Computed properties of MgPbHg2S4 (Cm)

MgPbHg2S4 was built from MgCdHg2Te4 (Cm; itself made from CdZnSe2 by substitution) by replacing Te by S, then replacing Cd by Pb.

How was it computed?
Structure relaxed by PBEsol in our DFT code. Relaxed separately: the hybrid HSE06 (our DFT code) and the machine-learned potential SevenNet-l3i5.

Computing times, on virtual CPUs of a shared Intel Xeon server
Method | k-points | One run
PBEsol (our DFT code) | 10×10×6 | 3.2 min on 2 CPUs
mTASK (VASP) | 10×10×6 | not given
r2SCAN (our DFT code) | 10×10×6 | 2.3 min on 2 CPUs
HSE06 (our DFT code) | 10×10×6 | 2.5 min on 16 CPUs
HISS (our DFT code) | 10×10×6 | 2 min on 16 CPUs
SevenNet-l3i5 | n/a | under 1 s on 1 CPU
One run is the wall time to compute the 8-atom cell from scratch, at fixed geometry with those k-points, plus any analysis of its bands, orbitals and charges, which differs between methods.

A machine-learned potential finds that this structure, once disturbed, distorts and gains at least 12 meV per atom. Spin-orbit coupling is left out of the properties listed below, though the crystal holds Hg and Pb. The formation energy's elemental references include the S8 molecule.

What does the calculation predict?
Property | PBEsol | HSE06 | SevenNet-l3i5
Band gap (eV) | 0.16 | 0.95 | n/a
Formation energy (eV/atom) | −0.505 | −0.579 | −0.488
Volume per atom (Å³) | 26.38 | 27.03 | 28.14
Harmonic-mean electron mass (m_e) | n/a | 0.200 | n/a
Harmonic-mean hole mass (m_e) | n/a | 0.84 | n/a
Highest TO phonon at Γ (cm⁻¹) | 362 | n/a | 330

The hybrid HISS in our DFT code disagrees on the band gap, giving 1.29 eV.

What is known of its stability?
At 0 K, PBEsol finds no imaginary vibration at the zone centre, though r2SCAN in our DFT code finds it unstable against strain.

Where are the atoms?
Monoclinic, Cm (No. 8), with a = 14.098 Å, b = 4.159 Å, c = 7.412 Å, β = 103.7°
Mg 2a (0.9964, 0, 0.018)
Pb 2a (0.5059, 0, 0.531)
S 2a (0.7065, 0, 0.541), 2a (0.4346, 0, 0.867), 2a (0.1757, 0, 0.034), 2a (0.9330, 0, 0.298)
Hg 2a (0.2521, 0, 0.743), 2a (0.7458, 0, 0.218)